Relaxed structures: Mn2ZrTiO6

In Mn2ZrTiO6, every Zr atom was replaced by Sn or Hf. Each began in the structure of Mn2ZrTiO6, and the atoms and the lattice relaxed within its symmetry.

Mn2SnTiO6 (R3), spin-polarized, relaxed in PBEsol (VASP):
{"group": "R3", "cell": {"a": 5.228, "c": 14.221}, "sites": [["Mn", "3a", 0, 0, 0.3604], ["Mn", "3a", 0, 0, 0.6429], ["O", "9b", 0.0034, 0.2963, 0.7528], ["O", "9b", 0.0379, 0.6949, 0.9126], ["Sn", "3a", 0, 0, 0.1474], ["Ti", "3a", 0, 0, 0.8531]]}

Mn2HfTiO6 (R3), spin-polarized, relaxed in PBEsol (VASP):
{"group": "R3", "cell": {"a": 5.219, "c": 14.178}, "sites": [["Hf", "3a", 0, 0, 0.8532], ["Mn", "3a", 0, 0, 0.3571], ["Mn", "3a", 0, 0, 0.6401], ["O", "9b", 0.0093, 0.638, 0.4209], ["O", "9b", 0.0392, 0.3677, 0.9131], ["Ti", "3a", 0, 0, 0.1476]]}
